Relaxed structures: Ni3Sn

In Ni3Sn, every Ni atom was replaced by Rh or Ag. Each began in the structure of Ni3Sn, and the atoms and the lattice relaxed within its symmetry.

Ni3Sn (P63/mmc), relaxed in AM05 (VASP):
{"group": "P6_3/mmc", "cell": {"a": 5.225, "c": 4.189}, "sites": [["Ni", "6h", 0.1597, 0.3194, 0.25], ["Sn", "2d", "1/3", "2/3", 0.75]]}

Rh3Sn (P63/mmc), relaxed in AM05 (VASP):
{"group": "P6_3/mmc", "cell": {"a": 5.552, "c": 4.43}, "sites": [["Rh", "6h", 0.1628, 0.3256, 0.25], ["Sn", "2d", "1/3", "2/3", 0.75]]}

Rh3Sn (P63/mmc), relaxed in r2SCAN+rVV10 (our DFT code):
{"group": "P6_3/mmc", "cell": {"a": 5.572, "c": 4.449}, "sites": [["Rh", "6h", 0.163, 0.326, 0.25], ["Sn", "2d", "1/3", "2/3", 0.75]]}

Ag3Sn (P63/mmc), relaxed in AM05 (VASP):
{"group": "P6_3/mmc", "cell": {"a": 5.939, "c": 4.746}, "sites": [["Ag", "6h", 0.1637, 0.3275, 0.25], ["Sn", "2d", "1/3", "2/3", 0.75]]}

Ag3Sn (P63/mmc), relaxed in r2SCAN+rVV10 (our DFT code):
{"group": "P6_3/mmc", "cell": {"a": 5.983, "c": 4.767}, "sites": [["Ag", "6h", 0.1634, 0.3267, 0.25], ["Sn", "2d", "1/3", "2/3", 0.75]]}

Rh3Sn (P63/mmc), held on the lattice of Ni3Sn, relaxed in r2SCAN (our DFT code):
{"group": "P6_3/mmc", "cell": {"a": 5.246, "c": 4.206}, "sites": [["Rh", "6h", 0.1642, 0.3285, 0.25], ["Sn", "2d", "1/3", "2/3", 0.75]]}

Rh3Sn (P63/mmc), held on the lattice of Ni3Sn, relaxed in PBEsol (our DFT code):
{"group": "P6_3/mmc", "cell": {"a": 5.231, "c": 4.192}, "sites": [["Rh", "6h", 0.1642, 0.3283, 0.25], ["Sn", "2d", "1/3", "2/3", 0.75]]}

Rh3Sn (P63/mmc), held on the lattice of Ni3Sn, relaxed in AM05 (VASP):
{"group": "P6_3/mmc", "cell": {"a": 5.225, "c": 4.189}, "sites": [["Rh", "6h", 0.164, 0.3281, 0.25], ["Sn", "2d", "1/3", "2/3", 0.75]]}

Rh3Sn (P63/mmc), held on the lattice of Ni3Sn, relaxed in r2SCAN+rVV10 (our DFT code):
{"group": "P6_3/mmc", "cell": {"a": 5.226, "c": 4.192}, "sites": [["Rh", "6h", 0.1643, 0.3286, 0.25], ["Sn", "2d", "1/3", "2/3", 0.75]]}
